Relaxed structures: BN

Hydrostatic pressure was applied to BN. The atoms and the lattice relaxed at each pressure.

BN (R3m), relaxed in LDA (GPAW):
{"group": "R3m", "cell": {"a": 2.489, "c": 9.615}, "sites": [["B", "3a", 0, 0, 0.0001], ["N", "3a", 0, 0, 0.333]]}

BN (R3m), at 1.5 GPa, relaxed in LDA (GPAW):
{"group": "R3m", "cell": {"a": 2.486, "c": 9.263}, "sites": [["B", "3a", 0, 0, 0.9998], ["N", "3a", 0, 0, 0.6671]]}

BN (R3m), at 3 GPa, relaxed in LDA (GPAW):
{"group": "R3m", "cell": {"a": 2.483, "c": 9.019}, "sites": [["B", "3a", 0, 0, 0.9997], ["N", "3a", 0, 0, 0.6672]]}

BN (R3m), at 4.5 GPa, relaxed in LDA (GPAW):
{"group": "R3m", "cell": {"a": 2.481, "c": 8.832}, "sites": [["B", "3a", 0, 0, 0.0005], ["N", "3a", 0, 0, 0.3326]]}
